Relaxed structures: Al6Sb5As

A uniaxial stress strained Al6Sb5As along [100]. Positive strain is tensile. Indices refer to the conventional cell of the ordered crystal (Pm). On the cubic axes of the simpler crystal in which Sb and As aren't told apart, [100] is of the type <211>. The atoms and the rest of the lattice relaxed, so that the only stress is the imposed one.

Al6Sb5As (Pm), -3% uniaxial strain along [100], relaxed in PBEsol (VASP):
{"group": "Pm", "cell": {"a": 7.23, "b": 4.357, "c": 10.588, "beta": 90.88}, "sites": [["Al", "1a", 0.318, 0, 0.6575], ["Al", "1a", 0.6639, 0, 0.3323], ["Al", "1a", 0, 0, 0.006], ["Al", "1b", 0.1651, 0.5, 0.35], ["Al", "1b", 0.4953, 0.5, 0.9958], ["Al", "1b", 0.8477, 0.5, 0.663], ["As", "1b", 0.1699, 0.5, 0.5844], ["Sb", "1a", 0.0066, 0, 0.2569], ["Sb", "1a", 0.3308, 0, 0.9083], ["Sb", "1a", 0.6682, 0, 0.5825], ["Sb", "1b", 0.4963, 0.5, 0.2478], ["Sb", "1b", 0.8382, 0.5, 0.9156]]}

Al6Sb5As (Pm), -1.5% uniaxial strain along [100], relaxed in PBEsol (VASP):
{"group": "Pm", "cell": {"a": 7.342, "b": 4.331, "c": 10.562, "beta": 90.44}, "sites": [["Al", "1a", 0.0008, 0, 0.0054], ["Al", "1a", 0.3187, 0, 0.6574], ["Al", "1a", 0.6651, 0, 0.3322], ["Al", "1b", 0.1659, 0.5, 0.3493], ["Al", "1b", 0.4967, 0.5, 0.9956], ["Al", "1b", 0.8483, 0.5, 0.6624], ["As", "1b", 0.1689, 0.5, 0.5844], ["Sb", "1a", 0.0052, 0, 0.257], ["Sb", "1a", 0.3302, 0, 0.909], ["Sb", "1a", 0.6672, 0, 0.5831], ["Sb", "1b", 0.4959, 0.5, 0.2483], ["Sb", "1b", 0.8372, 0.5, 0.9158]]}

Al6Sb5As (Pm), +1.5% uniaxial strain along [100], relaxed in PBEsol (VASP):
{"group": "Pm", "cell": {"a": 7.565, "b": 4.288, "c": 10.504, "beta": 90.29}, "sites": [["Al", "1a", 0.0025, 0, 0.9957], ["Al", "1a", 0.3198, 0, 0.3429], ["Al", "1a", 0.667, 0, 0.668], ["Al", "1b", 0.1674, 0.5, 0.6522], ["Al", "1b", 0.4991, 0.5, 0.005], ["Al", "1b", 0.8493, 0.5, 0.3386], ["As", "1b", 0.167, 0.5, 0.4154], ["Sb", "1a", 0.0027, 0, 0.7424], ["Sb", "1a", 0.3291, 0, 0.0897], ["Sb", "1a", 0.6654, 0, 0.4157], ["Sb", "1b", 0.4951, 0.5, 0.7506], ["Sb", "1b", 0.8357, 0.5, 0.0838]]}

Al6Sb5As (Pm), +3% uniaxial strain along [100], relaxed in PBEsol (VASP):
{"group": "Pm", "cell": {"a": 7.677, "b": 4.269, "c": 10.472, "beta": 90.6}, "sites": [["Al", "1a", 0.0033, 0, 0.9963], ["Al", "1a", 0.3201, 0, 0.3432], ["Al", "1a", 0.6678, 0, 0.6682], ["Al", "1b", 0.168, 0.5, 0.6529], ["Al", "1b", 0.5001, 0.5, 0.0054], ["Al", "1b", 0.8496, 0.5, 0.3391], ["As", "1b", 0.1663, 0.5, 0.4152], ["Sb", "1a", 0.0017, 0, 0.7421], ["Sb", "1a", 0.3286, 0, 0.0891], ["Sb", "1a", 0.6646, 0, 0.4151], ["Sb", "1b", 0.4947, 0.5, 0.75], ["Sb", "1b", 0.8351, 0.5, 0.0835]]}

Al6Sb5As (Pm), +3% uniaxial strain along [100], other dimensions held, relaxed in PBEsol (VASP):
{"group": "Pm", "cell": {"a": 7.677, "b": 4.31, "c": 10.535, "beta": 90.1}, "sites": [["Al", "1a", 0.0032, 0, 0.0037], ["Al", "1a", 0.3203, 0, 0.6571], ["Al", "1a", 0.6676, 0, 0.3318], ["Al", "1b", 0.1677, 0.5, 0.3472], ["Al", "1b", 0.5, 0.5, 0.9949], ["Al", "1b", 0.8496, 0.5, 0.661], ["As", "1b", 0.1664, 0.5, 0.5846], ["Sb", "1a", 0.0016, 0, 0.2577], ["Sb", "1a", 0.3287, 0, 0.911], ["Sb", "1a", 0.6651, 0, 0.5845], ["Sb", "1b", 0.4946, 0.5, 0.25], ["Sb", "1b", 0.8353, 0.5, 0.9164]]}
